Cd5MgS4Se2 (Pmm2)

Cd5MgS4Se2 was modelled from Cd5ZnS4Se2 (Pmm2; itself made from CdS by substitution) by replacing Zn by Mg.

Structure relaxed by r2SCAN in our DFT code. Also run on that structure: the hybrid HSE06 (our DFT code). Relaxed separately: PBEsol (our DFT code) and the machine-learned potential SevenNet-0.

Computing times, on virtual CPUs of a shared AMD EPYC server
Method | k-points | One run
r2SCAN (our DFT code) | 6×2×4 | 2 min on 1 CPU
PBEsol (our DFT code) | 6×2×4 | 65 s on 1 CPU
SCAN (GPAW) | 6×2×4 | not given
HSE06 (our DFT code) | 3×1×2 | 69 s on 1 CPU
RS-DDH (VASP) | 3×1×2 | not given
SevenNet-0 | n/a | under 1 s on 1 CPU
One run is the wall time to compute the 12-atom cell from scratch, at fixed geometry with those k-points, plus any analysis of its bands, orbitals and charges, which differs between methods. One run of RS-DDH (VASP) leaves out the run for its permittivity.

The formation energy's elemental references include the S8 molecule.

The crystal is orthorhombic (Pmm2). Its primitive cell in fractional coordinates:
a, b, c = 4.193, 12.591, 5.918 Å; α, β, γ = 90°, 90°, 90°
S 0.5 0.8361 0.2525
S 0 0 0.7515
S 0.5 0.1639 0.2525
S 0.5 0.5 0.2325
Mg 0 0.5 0.0123
Se 0 0.6639 0.7551
Se 0 0.3361 0.7551
Cd 0 0.1624 0.0064
Cd 0.5 0.3347 0.4846
Cd 0.5 0.6653 0.4846
Cd 0 0.8376 0.0064
Cd 0.5 0 0.5065

Mg has 2 S at 2.47 and 2 Se at 2.56 Å.

Band gap (eV): r2SCAN gives 1.62, HSE06 gives 2.14, PBEsol gives 1.07
Formation energy (eV/atom): r2SCAN gives −0.928, PBEsol gives −0.733, SevenNet-0 gives −0.749
Volume per atom (Å³): r2SCAN gives 26.03, PBEsol gives 25.43, SevenNet-0 gives 26.90
Mean static permittivity: r2SCAN gives 8.8
Bulk modulus (GPa): PBEsol gives 57, SevenNet-0 gives 46
Harmonic-mean electron mass (m_e): r2SCAN gives 0.161, PBEsol gives 0.120

In r2SCAN the gap is direct; the valence edge is mainly Se p and S p; the conduction edge is mainly Cd s and S s.

At 0 K, r2SCAN finds no imaginary vibration at the zone centre.